Relaxed structures: LiSnCl3

One point defect at a time was put into LiSnCl3: Li-on-Sn antisite; Li interstitial. The perfect cell has 30 atoms. Its lattice was held, and the atoms relaxed.

LiSnCl3 (R3c), relaxed in PBE (VASP):
{"group": "R3c", "cell": {"a": 7.01, "c": 18.449}, "sites": [["Cl", "18b", 0.0129, 0.4199, 0.0739], ["Li", "6a", 0, 0, 0.3065], ["Sn", "6a", 0, 0, 0.0002]]}

A neutral Li-on-Sn antisite in LiSnCl3 (R3c), 30-atom cell, spin-polarized, relaxed in PBE (VASP):
30
Lattice="-7.0101 0 0 -3.505 -6.0709 0 0 0 18.4494" pbc="T T T"
Cl -4.637 -3.929 1.439
Cl -1.289 -2.051 1.439
Cl -4.589 -0.09 1.439
Li 0 0 1.436
Li -7.01 -4.047 2.355
Sn -3.505 -2.024 3.005
Cl -5.686 -5.644 4.449
Cl -9.055 -4.396 4.449
Cl -6.289 -2.102 4.449
Li 0 0 5.677
Sn -7.01 -4.047 6.133
Cl -4.145 -4.135 7.503
Cl -1.357 -1.522 7.503
Cl -5.013 -0.414 7.503
Li -3.505 -2.024 8.693
Sn 0 0 9.231
Cl -2.13 -3.544 10.559
Cl -5.51 -2.454 10.559
Cl -2.876 -0.072 10.559
Li -7.01 -4.047 11.739
Sn -3.505 -2.024 12.284
Cl -8.349 -5.625 13.66
Cl -4.974 -4.419 13.66
Cl -7.706 -2.099 13.66
Li 0 0 15.116
Sn -7.01 -4.047 15.335
Cl -2.361 -4.075 16.604
Cl -5.853 -1.989 16.604
Cl -2.301 -0.007 16.604
Li -3.505 -2.024 17.026

A neutral Li interstitial in LiSnCl3 (R3c), 30-atom cell, spin-polarized, relaxed in PBE (VASP):
31
Lattice="-7.0101 0 0 -3.505 -6.0709 0 0 0 18.4494" pbc="T T T"
Cl -4.794 -2.877 1.152
Cl -7.477 -5.602 1.505
Cl -1.283 -1.968 1.639
Li -6.728 -3.571 2.72
Sn -3.306 -1.424 3.226
Cl -5.443 -5.313 4.323
Cl -8.901 -4.203 4.564
Cl -6.227 -1.918 4.561
Li -3.405 -5.832 5.652
Sn -6.989 -3.795 6.296
Cl -1.307 -1.56 7.396
Cl -4.002 -4.23 7.516
Cl -4.831 -0.428 7.547
Li -3.367 -2.113 8.721
Sn -6.792 -0.042 9.261
Cl -8.981 -3.786 10.37
Cl -5.334 -2.663 10.467
Cl -2.694 -0.315 10.595
Li -6.927 -4.229 11.637
Sn -3.391 -2.244 12.276
Cl -7.516 -2.472 13.297
Cl -8.246 -6.006 13.469
Cl -4.8 -4.793 13.788
Li -6.84 -0.513 14.427
Sn -6.917 -4.35 15.382
Cl -7.016 -1.537 16.651
Cl -3.409 -1.134 16.688
Cl -9.398 -4.571 17.171
Sn -4.968 -5.448 17.785
Li -5.233 -0.746 18.11
Li -2.691 -2.645 18.339
